Computed properties of HfZr2As4 (I-42d)

This crystal was built from Hf3N4 (I-43d) by replacing N by As, then replacing 66.7% of the Hf by Zr in an ordered pattern.

Our DFT code relaxed the cell in r2SCAN, with our DFT code's soft PAW datasets, plane waves to 500 eV, Gaussian smearing of 0.1 eV. A copy was also relaxed with the hybrid HSE06 (our DFT code) and PBEsol (our DFT code).

Computing times, on virtual CPUs of a shared AMD EPYC server
Method | k-points | One run
r2SCAN (our DFT code) | 6×6×6 | 2.2 min on 1 CPU
PBEsol (our DFT code) | 6×6×6 | 84 s on 1 CPU
mBEEF (VASP) | 6×6×6 | not given
r2SCAN+SOC (our DFT code) | 6×6×6 | 1.7 min on 4 CPUs
HSE06 (our DFT code) | 6×6×6 | 69 s on 16 CPUs
One run is the wall time to compute the 14-atom cell from scratch, at fixed geometry with those k-points, plus any analysis of its bands, orbitals and charges, which differs between methods.

HSE06 tends to make a metal's bands too wide and its moments too large, so a GGA is often nearer to measurement. The density of states is a broadened average over interpolated bands, and can be 20% or more from the value at the Fermi level itself.

The crystal is tetragonal (I-42d). Its primitive cell in extended XYZ format, in Å:
14
Lattice="-4.0712 4.0712 4.077 4.0712 -4.0712 4.077 4.0712 4.0712 -4.077" pbc="T T T"
As 1.412 -1.404 2.694
As 4.703 -0.624 0.656
As 1.412 1.404 1.383
As 4.703 0.624 3.421
As 2.659 1.404 -1.383
As 3.439 4.695 0.656
As 2.659 -1.404 5.46
As 3.439 3.447 3.421
Hf 4.071 2.036 1.019
Hf 4.071 -2.036 3.058
Zr 2.036 1.042 4.077
Zr -2.036 3.029 4.077
Zr 3.077 4.071 -2.039
Zr 0.994 4.071 2.039

Property | r2SCAN | HSE06 | PBEsol
Formation energy (eV/atom) | −1.025 | −1.046 | −0.956
Volume per atom (Å³) | 19.31 | 19.10 | 18.69
Bulk modulus (GPa) | n/a | n/a | 128
Density of states within 0.4 eV of E_F (states/eV per atom) | 0.19 | 0.13 | 0.25
Shear modulus (GPa) | n/a | n/a | 71
Debye temperature from elasticity (K) | n/a | n/a | 362

It has no band gap in r2SCAN, and the states at the Fermi level are mainly As p and Zr d. It has none in HSE06 either.

At 0 K, r2SCAN finds no imaginary vibration at the zone centre.